Relaxed structures: CdZnSe2

In CdZnSe2, one Se atom in 16 (next to 3 Cd and 1 Zn) was replaced by Te or Bi. All runs used one cell of 32 atoms, in which the atoms and the lattice relaxed.

CdZnSe2 (P3m1), relaxed in r2SCAN (VASP):
{"group": "P3m1", "cell": {"a": 4.156, "c": 13.767}, "sites": [["Cd", "1b", "1/3", "2/3", 0.0059], ["Cd", "1c", "2/3", "1/3", 0.7382], ["Se", "1a", 0, 0, 0.0813], ["Se", "1b", "1/3", "2/3", 0.3134], ["Se", "1b", "1/3", "2/3", 0.8145], ["Se", "1c", "2/3", "1/3", 0.5459], ["Zn", "1a", 0, 0, 0.2591], ["Zn", "1b", "1/3", "2/3", 0.4916]]}

Te substituting for Se (next to 3 Cd and 1 Zn) in CdZnSe2 (P3m1), 1 in 16, relaxed in r2SCAN (VASP):
{"group": "P3m1", "cell": {"a": 8.347, "c": 13.84}, "sites": [["Cd", "1b", "1/3", "2/3", 0.2652], ["Cd", "1c", "2/3", "1/3", 0.9916], ["Cd", "3d", 0.1735, 0.3471, 0.9995], ["Cd", "3d", 0.336, 0.168, 0.2617], ["Se", "1b", "1/3", "2/3", 0.455], ["Se", "1c", "2/3", "1/3", 0.1832], ["Se", "1c", "2/3", "1/3", 0.6874], ["Se", "3d", 0.0005, 0.5002, 0.9179], ["Se", "3d", 0.1676, 0.3351, 0.6836], ["Se", "3d", 0.1676, 0.3352, 0.1892], ["Se", "3d", 0.3344, 0.1672, 0.4536], ["Te", "1a", 0, 0, 0.9199], ["Zn", "1a", 0, 0, 0.7317], ["Zn", "1c", "2/3", "1/3", 0.51], ["Zn", "3d", 0.0012, 0.5006, 0.7403], ["Zn", "3d", 0.1667, 0.3334, 0.5063]]}

Te substituting for Se (next to 3 Cd and 1 Zn) in CdZnSe2 (P3m1), 1 in 16, relaxed in PBEsol (VASP):
{"group": "P3m1", "cell": {"a": 8.295, "c": 13.738}, "sites": [["Cd", "1b", "1/3", "2/3", 0.2651], ["Cd", "1c", "2/3", "1/3", 0.9924], ["Cd", "3d", 0.1736, 0.3472, 0.9995], ["Cd", "3d", 0.3357, 0.1679, 0.2615], ["Se", "1b", "1/3", "2/3", 0.455], ["Se", "1c", "2/3", "1/3", 0.1837], ["Se", "1c", "2/3", "1/3", 0.687], ["Se", "3d", 0.0001, 0.5, 0.9183], ["Se", "3d", 0.1675, 0.335, 0.684], ["Se", "3d", 0.1676, 0.3353, 0.1892], ["Se", "3d", 0.3341, 0.167, 0.4534], ["Te", "1a", 0, 0, 0.9203], ["Zn", "1a", 0, 0, 0.7318], ["Zn", "1c", "2/3", "1/3", 0.5085], ["Zn", "3d", 0.0009, 0.5005, 0.7399], ["Zn", "3d", 0.1667, 0.3335, 0.5063]]}

Bi substituting for Se (next to 3 Cd and 1 Zn) in CdZnSe2 (P3m1), 1 in 16, spin-polarized, relaxed in r2SCAN (VASP):
{"group": "P3m1", "cell": {"a": 8.313, "c": 13.984}, "sites": [["Bi", "1a", 0, 0, 0.9138], ["Cd", "1b", "1/3", "2/3", 0.2682], ["Cd", "1c", "2/3", "1/3", 0.9891], ["Cd", "3d", 0.1726, 0.3451, 0.0045], ["Cd", "3d", 0.3388, 0.1694, 0.2629], ["Se", "1b", "1/3", "2/3", 0.4548], ["Se", "1c", "2/3", "1/3", 0.1804], ["Se", "1c", "2/3", "1/3", 0.6872], ["Se", "3d", 0.0035, 0.5018, 0.9172], ["Se", "3d", 0.168, 0.336, 0.1919], ["Se", "3d", 0.1686, 0.3372, 0.681], ["Se", "3d", 0.3349, 0.1675, 0.4533], ["Zn", "1a", 0, 0, 0.7263], ["Zn", "1c", "2/3", "1/3", 0.5107], ["Zn", "3d", 0.0021, 0.5011, 0.7397], ["Zn", "3d", 0.1672, 0.3343, 0.506]]}

Bi substituting for Se (next to 3 Cd and 1 Zn) in CdZnSe2 (P3m1), 1 in 16, spin-polarized, relaxed in PBEsol (VASP):
{"group": "P3m1", "cell": {"a": 8.253, "c": 13.912}, "sites": [["Bi", "1a", 0, 0, 0.9132], ["Cd", "1b", "1/3", "2/3", 0.2683], ["Cd", "1c", "2/3", "1/3", 0.9902], ["Cd", "3d", 0.1729, 0.3458, 0.0054], ["Cd", "3d", 0.3389, 0.1695, 0.2632], ["Se", "1b", "1/3", "2/3", 0.4545], ["Se", "1c", "2/3", "1/3", 0.1806], ["Se", "1c", "2/3", "1/3", 0.6873], ["Se", "3d", 0.0033, 0.5017, 0.9176], ["Se", "3d", 0.1679, 0.3358, 0.1919], ["Se", "3d", 0.1687, 0.3373, 0.6809], ["Se", "3d", 0.335, 0.1675, 0.453], ["Zn", "1a", 0, 0, 0.7249], ["Zn", "1c", "2/3", "1/3", 0.5103], ["Zn", "3d", 0.002, 0.501, 0.7394], ["Zn", "3d", 0.1671, 0.3341, 0.5053]]}
